Relaxed structures: NbWMo2

In NbWMo2, every W atom was replaced by V or Ru. Each began in the structure of NbWMo2, and the atoms and the lattice relaxed within its symmetry.

NbWMo2 (P4/mmm), relaxed in AM05 (Quantum ESPRESSO):
{"group": "P4/mmm", "cell": {"a": 4.475, "c": 3.165}, "sites": [["Mo", "2e", 0, 0.5, 0.5], ["Nb", "1a", 0, 0, 0], ["W", "1c", 0.5, 0.5, 0]]}

NbWMo2 (P4/mmm), relaxed in r2SCAN+rVV10 (VASP):
{"group": "P4/mmm", "cell": {"a": 4.506, "c": 3.185}, "sites": [["Mo", "2e", 0, 0.5, 0.5], ["Nb", "1a", 0, 0, 0], ["W", "1c", 0.5, 0.5, 0]]}

NbWMo2 (P4/mmm), relaxed in mBEEF (VASP):
{"group": "P4/mmm", "cell": {"a": 4.474, "c": 3.163}, "sites": [["Mo", "2e", 0, 0.5, 0.5], ["Nb", "1a", 0, 0, 0], ["W", "1c", 0.5, 0.5, 0]]}

NbWMo2 (P4/mmm), relaxed in HSE06 (our DFT code):
{"group": "P4/mmm", "cell": {"a": 4.492, "c": 3.171}, "sites": [["Mo", "2e", 0, 0.5, 0.5], ["Nb", "1a", 0, 0, 0], ["W", "1c", 0.5, 0.5, 0]]}

NbVMo2 (P4/mmm), relaxed in AM05 (Quantum ESPRESSO):
{"group": "P4/mmm", "cell": {"a": 4.407, "c": 3.126}, "sites": [["Mo", "2e", 0, 0.5, 0.5], ["Nb", "1a", 0, 0, 0], ["V", "1c", 0.5, 0.5, 0]]}

NbVMo2 (P4/mmm), relaxed in r2SCAN+rVV10 (VASP):
{"group": "P4/mmm", "cell": {"a": 4.443, "c": 3.152}, "sites": [["Mo", "2e", 0, 0.5, 0.5], ["Nb", "1a", 0, 0, 0], ["V", "1c", 0.5, 0.5, 0]]}

NbVMo2 (P4/mmm), relaxed in mBEEF (VASP):
{"group": "P4/mmm", "cell": {"a": 4.416, "c": 3.134}, "sites": [["Mo", "2e", 0, 0.5, 0.5], ["Nb", "1a", 0, 0, 0], ["V", "1c", 0.5, 0.5, 0]]}

NbVMo2 (P4/mmm), relaxed in HSE06 (our DFT code):
{"group": "P4/mmm", "cell": {"a": 4.414, "c": 3.141}, "sites": [["Mo", "2e", 0, 0.5, 0.5], ["Nb", "1a", 0, 0, 0], ["V", "1c", 0.5, 0.5, 0]]}

NbRuMo2 (P4/mmm), unstable to distortion according to a learned potential, relaxed in AM05 (Quantum ESPRESSO):
{"group": "P4/mmm", "cell": {"a": 4.439, "c": 3.108}, "sites": [["Mo", "2e", 0, 0.5, 0.5], ["Nb", "1a", 0, 0, 0], ["Ru", "1c", 0.5, 0.5, 0]]}

NbRuMo2 (P4/mmm), unstable to distortion according to a learned potential, relaxed in r2SCAN+rVV10 (VASP):
{"group": "P4/mmm", "cell": {"a": 4.474, "c": 3.131}, "sites": [["Mo", "2e", 0, 0.5, 0.5], ["Nb", "1a", 0, 0, 0], ["Ru", "1c", 0.5, 0.5, 0]]}

NbRuMo2 (P4/mmm), unstable to distortion according to a learned potential, relaxed in HSE06 (our DFT code):
{"group": "P4/mmm", "cell": {"a": 4.452, "c": 3.11}, "sites": [["Mo", "2e", 0, 0.5, 0.5], ["Nb", "1a", 0, 0, 0], ["Ru", "1c", 0.5, 0.5, 0]]}
